Relaxed structures: TiO2

The crystal structure of TiO2 was changed from anatase to fluorite, C2/m or Pnma. The composition was held, and the atoms and the lattice relaxed within each structure's symmetry.

TiO2 (Pnma), relaxed in r2SCAN (VASP):
{"group": "Pnma", "cell": {"a": 5.92, "b": 3.732, "c": 9.056}, "sites": [["O", "4c", 0.0425, 0.25, 0.4187], ["O", "4c", 0.248, 0.25, 0.7376], ["Ti", "4c", 0.0078, 0.75, 0.3645]]}
